Relaxed structures: ZrIrCuIn

In ZrIrCuIn, every Zr atom was replaced by Ti, Hf or Ta. Each began in the structure of ZrIrCuIn, and the atoms and the lattice relaxed within its symmetry.

ZrIrCuIn (F-43m), relaxed in PBEsol (VASP):
{"group": "F-43m", "cell": {"a": 6.433}, "sites": [["Cu", "4d", 0.25, 0.25, 0.75], ["In", "4b", 0, 0, 0.5], ["Ir", "4c", 0.25, 0.25, 0.25], ["Zr", "4a", 0, 0, 0]]}

ZrIrCuIn (F-43m), relaxed in optPBE-vdW (VASP):
{"group": "F-43m", "cell": {"a": 6.538}, "sites": [["Cu", "4d", 0.25, 0.25, 0.75], ["In", "4b", 0, 0, 0.5], ["Ir", "4c", 0.25, 0.25, 0.25], ["Zr", "4a", 0, 0, 0]]}

ZrIrCuIn (F-43m), relaxed in WC (GPAW):
{"group": "F-43m", "cell": {"a": 6.439}, "sites": [["Cu", "4d", 0.25, 0.25, 0.75], ["In", "4b", 0, 0, 0.5], ["Ir", "4c", 0.25, 0.25, 0.25], ["Zr", "4a", 0, 0, 0]]}

ZrIrCuIn (F-43m), relaxed in vdW-DF-C09 (SIESTA):
{"group": "F-43m", "cell": {"a": 6.447}, "sites": [["Cu", "4d", 0.25, 0.25, 0.75], ["In", "4b", 0, 0, 0.5], ["Ir", "4c", 0.25, 0.25, 0.25], ["Zr", "4a", 0, 0, 0]]}

TiIrCuIn (F-43m), relaxed in PBEsol (VASP):
{"group": "F-43m", "cell": {"a": 6.251}, "sites": [["Cu", "4d", 0.25, 0.25, 0.75], ["In", "4b", 0, 0, 0.5], ["Ir", "4c", 0.25, 0.25, 0.25], ["Ti", "4a", 0, 0, 0]]}

TiIrCuIn (F-43m), relaxed in optPBE-vdW (VASP):
{"group": "F-43m", "cell": {"a": 6.354}, "sites": [["Cu", "4d", 0.25, 0.25, 0.75], ["In", "4b", 0, 0, 0.5], ["Ir", "4c", 0.25, 0.25, 0.25], ["Ti", "4a", 0, 0, 0]]}

TiIrCuIn (F-43m), relaxed in WC (GPAW):
{"group": "F-43m", "cell": {"a": 6.259}, "sites": [["Cu", "4d", 0.25, 0.25, 0.75], ["In", "4b", 0, 0, 0.5], ["Ir", "4c", 0.25, 0.25, 0.25], ["Ti", "4a", 0, 0, 0]]}

HfIrCuIn (F-43m), relaxed in r2SCAN (VASP):
{"group": "F-43m", "cell": {"a": 6.435}, "sites": [["Cu", "4d", 0.25, 0.25, 0.75], ["Hf", "4a", 0, 0, 0], ["In", "4b", 0, 0, 0.5], ["Ir", "4c", 0.25, 0.25, 0.25]]}

HfIrCuIn (F-43m), relaxed in PBEsol (VASP):
{"group": "F-43m", "cell": {"a": 6.401}, "sites": [["Cu", "4d", 0.25, 0.25, 0.75], ["Hf", "4a", 0, 0, 0], ["In", "4b", 0, 0, 0.5], ["Ir", "4c", 0.25, 0.25, 0.25]]}

HfIrCuIn (F-43m), relaxed in optPBE-vdW (VASP):
{"group": "F-43m", "cell": {"a": 6.505}, "sites": [["Cu", "4d", 0.25, 0.25, 0.75], ["Hf", "4a", 0, 0, 0], ["In", "4b", 0, 0, 0.5], ["Ir", "4c", 0.25, 0.25, 0.25]]}

HfIrCuIn (F-43m), relaxed in WC (GPAW):
{"group": "F-43m", "cell": {"a": 6.417}, "sites": [["Cu", "4d", 0.25, 0.25, 0.75], ["Hf", "4a", 0, 0, 0], ["In", "4b", 0, 0, 0.5], ["Ir", "4c", 0.25, 0.25, 0.25]]}

TaIrCuIn (F-43m), relaxed in PBEsol (VASP):
{"group": "F-43m", "cell": {"a": 6.308}, "sites": [["Cu", "4d", 0.25, 0.25, 0.75], ["In", "4b", 0, 0, 0.5], ["Ir", "4c", 0.25, 0.25, 0.25], ["Ta", "4a", 0, 0, 0]]}

TaIrCuIn (F-43m), relaxed in optPBE-vdW (VASP):
{"group": "F-43m", "cell": {"a": 6.405}, "sites": [["Cu", "4d", 0.25, 0.25, 0.75], ["In", "4b", 0, 0, 0.5], ["Ir", "4c", 0.25, 0.25, 0.25], ["Ta", "4a", 0, 0, 0]]}

TaIrCuIn (F-43m), relaxed in WC (GPAW):
{"group": "F-43m", "cell": {"a": 6.319}, "sites": [["Cu", "4d", 0.25, 0.25, 0.75], ["In", "4b", 0, 0, 0.5], ["Ir", "4c", 0.25, 0.25, 0.25], ["Ta", "4a", 0, 0, 0]]}

TaIrCuIn (F-43m), relaxed in vdW-DF-C09 (SIESTA):
{"group": "F-43m", "cell": {"a": 6.328}, "sites": [["Cu", "4d", 0.25, 0.25, 0.75], ["In", "4b", 0, 0, 0.5], ["Ir", "4c", 0.25, 0.25, 0.25], ["Ta", "4a", 0, 0, 0]]}

TiIrCuIn (F-43m), held on the lattice of ZrIrCuIn, relaxed in r2SCAN (VASP):
{"group": "F-43m", "cell": {"a": 6.476}, "sites": [["Cu", "4d", 0.25, 0.25, 0.75], ["In", "4b", 0, 0, 0.5], ["Ir", "4c", 0.25, 0.25, 0.25], ["Ti", "4a", 0, 0, 0]]}

TiIrCuIn (F-43m), held on the lattice of ZrIrCuIn, relaxed in PBEsol (VASP):
{"group": "F-43m", "cell": {"a": 6.433}, "sites": [["Cu", "4d", 0.25, 0.25, 0.75], ["In", "4b", 0, 0, 0.5], ["Ir", "4c", 0.25, 0.25, 0.25], ["Ti", "4a", 0, 0, 0]]}

TiIrCuIn (F-43m), held on the lattice of ZrIrCuIn, relaxed in optPBE-vdW (VASP):
{"group": "F-43m", "cell": {"a": 6.538}, "sites": [["Cu", "4d", 0.25, 0.25, 0.75], ["In", "4b", 0, 0, 0.5], ["Ir", "4c", 0.25, 0.25, 0.25], ["Ti", "4a", 0, 0, 0]]}

TiIrCuIn (F-43m), held on the lattice of ZrIrCuIn, relaxed in WC (GPAW):
{"group": "F-43m", "cell": {"a": 6.439}, "sites": [["Cu", "4d", 0.25, 0.25, 0.75], ["In", "4b", 0, 0, 0.5], ["Ir", "4c", 0.25, 0.25, 0.25], ["Ti", "4a", 0, 0, 0]]}
